Relaxed structures: In2Ga2As3Sb

Biaxial strain was applied to In2Ga2As3Sb in the (001) plane. Positive strain is tensile. Indices refer to the conventional cell of the ordered crystal (Cm). The atoms and the rest of the lattice relaxed, so that the only stress is the imposed one.

In2Ga2As3Sb (Cm), -1.5% biaxial strain in the (001) plane, relaxed in PBEsol (VASP):
{"group": "Cm", "cell": {"a": 13.775, "b": 4.158, "c": 7.446, "beta": 99.27}, "sites": [["As", "2a", 0.1786, 0.5, 0.537], ["As", "2a", 0.199, 0, 0.0824], ["As", "2a", 0.434, 0.5, 0.3266], ["Ga", "2a", 0.2536, 0.5, 0.2546], ["Ga", "2a", 0.4993, 0, 0.4828], ["In", "2a", 0.007, 0, 0.0249], ["In", "2a", 0.2375, 0, 0.743], ["Sb", "2a", 0.4411, 0, 0.7985]]}

In2Ga2As3Sb (Cm), -3% biaxial strain in the (001) plane, relaxed in PBEsol (VASP):
{"group": "Cm", "cell": {"a": 13.564, "b": 4.095, "c": 7.538, "beta": 98.59}, "sites": [["As", "2a", 0.1794, 0.5, 0.5362], ["As", "2a", 0.1998, 0, 0.0811], ["As", "2a", 0.434, 0.5, 0.3269], ["Ga", "2a", 0.2527, 0.5, 0.2542], ["Ga", "2a", 0.4993, 0, 0.4836], ["In", "2a", 0.0063, 0, 0.0267], ["In", "2a", 0.2366, 0, 0.7436], ["Sb", "2a", 0.4419, 0, 0.7977]]}

In2Ga2As3Sb (Cm), -4.5% biaxial strain in the (001) plane, relaxed in PBEsol (VASP):
{"group": "Cm", "cell": {"a": 13.355, "b": 4.031, "c": 7.639, "beta": 97.95}, "sites": [["As", "2a", 0.1805, 0.5, 0.5358], ["As", "2a", 0.2007, 0, 0.08], ["As", "2a", 0.4341, 0.5, 0.3267], ["Ga", "2a", 0.2517, 0.5, 0.2542], ["Ga", "2a", 0.4991, 0, 0.484], ["In", "2a", 0.0055, 0, 0.0281], ["In", "2a", 0.2356, 0, 0.7446], ["Sb", "2a", 0.4428, 0, 0.7966]]}

In2Ga2As3Sb (Cm), -4.5% biaxial strain in the (001) plane, other dimensions held, relaxed in PBEsol (VASP):
{"group": "Cm", "cell": {"a": 13.355, "b": 4.031, "c": 7.358, "beta": 99.56}, "sites": [["As", "2a", 0.1797, 0.5, 0.5341], ["As", "2a", 0.2, 0, 0.0802], ["As", "2a", 0.4337, 0.5, 0.3286], ["Ga", "2a", 0.2527, 0.5, 0.2531], ["Ga", "2a", 0.4994, 0, 0.4838], ["In", "2a", 0.0059, 0, 0.0291], ["In", "2a", 0.2365, 0, 0.7435], ["Sb", "2a", 0.4421, 0, 0.7976]]}
